Crystal record: MnCo3Pt2Ni2 (P-4m2)

The starting structure is that of FePt2Ni (P4/mmm), with Fe replaced by equal parts of Mn and Co and half of the Pt replaced by Co in one ordered arrangement.

PBEsol: plane-wave DFT (VASP), gave the structure
HSE06: hybrid DFT (our DFT code), at the PBEsol geometry

Computing times, on virtual CPUs of a shared AMD EPYC server
Method | k-points | One run
PBEsol (VASP) | 10×10×5 | not given
MS-B86bl (VASP) | 10×10×5 | not given
r2SCAN (our DFT code) | 10×10×5 | 1.7 min on 1 CPU
HSE06 (our DFT code) | 8×8×4 | 81 s on 8 CPUs
HSE12s (our DFT code) | 8×8×4 | 2.2 min on 8 CPUs
PBEsol+DMFT (w2dynamics) | 14×14×6 | not given
One run is the wall time to compute the 8-atom cell from scratch, at fixed geometry with those k-points, plus any analysis of its bands, orbitals and charges, which differs between methods. DMFT's k-points and times are for primitive cells, which can have fewer atoms, and one run covers its bands and all the iterations of its loop.

The formation energy's elemental references include antiferromagnetic fcc Mn. The anisotropy is the energy with the spins across an axis, as a mean over such directions, less that with them along it. Here that axis is the crystal's main axis of symmetry. It is the spin-orbit part alone, with no dipolar or shape energy, for a perfectly ordered crystal at 0 K, from the magnetic force theorem on a finer k-mesh than the one listed (in the first method, 18×18×9). In tests on 17 metals, PBEsol gave the measured sign for 16, but came within a factor of two for only 10. HSE06 tends to make a metal's bands too wide and its moments too large, so a GGA is often nearer to measurement. Bulk MnCo3Pt2Ni2 was computed with parallel spins. At its relaxed geometry under PBEsol, the lower of two antiparallel starts ends about 25 meV per magnetic atom higher, and no other order was tried.

Method | Formation energy (eV/atom) | Spin moment per atom (μB) | Volume per atom (Å³) | Magnetocrystalline anisotropy (positive for an easy axis), in meV/atom
PBEsol | −0.084 | 1.31 | 11.95 | −0.090
HSE06 | n/a | 1.52 | n/a | n/a

It has no band gap in PBEsol. It has none in HSE06 or HSE12s either. LDA in our DFT code disagrees on the magnetocrystalline anisotropy (positive for an easy axis), giving −0.200 meV/atom. r2SCAN in our DFT code disagrees on the magnetocrystalline anisotropy (positive for an easy axis), giving 0.002 meV/atom. Dynamical mean-field theory (PBEsol+DMFT in w2dynamics; U = 7.3 eV and J = 0.88 eV on Co d; U = 6 eV and J = 0.76 eV on Mn d; U = 8.5 eV and J = 0.93 eV on Ni d) describes the paramagnet at 600 K. Such results depend on U and J. The paramagnet is a metal whose carriers scatter off the localised d electrons of Mn, so no mass enhancement is given. It has unscreened d moments of up to 3.5 μB.

At 0 K, PBEsol in our DFT code finds no imaginary vibration at the zone centre.

The crystal is tetragonal, P-4m2 (No. 115), with a = 3.632 Å, c = 7.246 Å. Its sites are Mn 1d (0, 0, 1/2); Co 1a (0, 0, 0), 2g (0, 1/2, 0.239); Ni 1b (1/2, 1/2, 0), 1c (1/2, 1/2, 1/2); Pt 2g (1/2, 0, 0.247).